Relaxed structures: HfSiC2

Shear strain was applied to HfSiC2 between [010] and [100]. The strain is the decrease of the right angle between them, in hundredths of a radian. Indices refer to the conventional cell of the ordered crystal (Cm). Only the atoms relaxed in the strained cells.

HfSiC2 (Cm), +2.25% shear strain between [010] and [100], relaxed in PBEsol:
16
Lattice="3.2857 0.037 -0.0001 0.0151 1.61 5.7452 -1.7623 -10.7877 0.0004" pbc="T T T"
Hf -0.044 -2.106 0.627
C 1.557 -7.529 1.016
C -0.051 -4.592 1.398
Hf 1.545 -9.601 1.693
C 1.596 -2.119 1.958
Hf -0.089 -6.685 2.064
Si 1.586 -3.964 2.249
C 1.664 0.863 3.023
Si 1.619 -1.003 3.453
C 1.584 -4.424 4.067
C -0.061 -7.035 4.258
C -0.02 -1.435 4.381
Si -0.072 -8.891 4.649
Si 1.575 -6.164 4.823
Hf -0.061 -3.445 5.001
C 0.051 1.557 5.623

HfSiC2 (Cm), +4.5% shear strain between [010] and [100], relaxed in PBEsol:
16
Lattice="3.2857 0.0739 -0.0001 0.0332 1.61 5.7452 -1.8835 -10.8062 0.0004" pbc="T T T"
Hf -0.089 -2.102 0.63
C 1.469 -7.515 1.014
C -0.103 -4.592 1.402
Hf 1.448 -9.585 1.688
C 1.549 -2.101 1.963
Hf -0.18 -6.687 2.061
Si 1.529 -3.945 2.255
C 1.688 0.879 3.018
Si 1.597 -0.983 3.457
C 1.525 -4.404 4.072
C -0.12 -7.036 4.254
C -0.039 -1.432 4.386
Si -0.142 -8.891 4.643
Si 1.509 -6.146 4.822
Hf -0.121 -3.441 5.004
C 0.106 1.554 5.617

HfSiC2 (Cm), +6.75% shear strain between [010] and [100], relaxed in PBEsol:
16
Lattice="3.2857 0.1109 -0.0001 0.0513 1.6099 5.7452 -2.0046 -10.8246 0.0005" pbc="T T T"
Hf -0.135 -2.095 0.636
C 1.381 -7.506 1.009
C -0.155 -4.593 1.412
Hf 1.354 -9.573 1.678
C 1.499 -2.082 1.972
Hf -0.271 -6.693 2.054
Si 1.471 -3.925 2.267
C 1.715 0.894 3.009
Si 1.574 -0.962 3.463
C 1.466 -4.381 4.083
C -0.179 -7.035 4.245
C -0.058 -1.426 4.395
Si -0.209 -8.89 4.629
Si 1.443 -6.126 4.818
Hf -0.183 -3.433 5.013
C 0.165 1.549 5.605
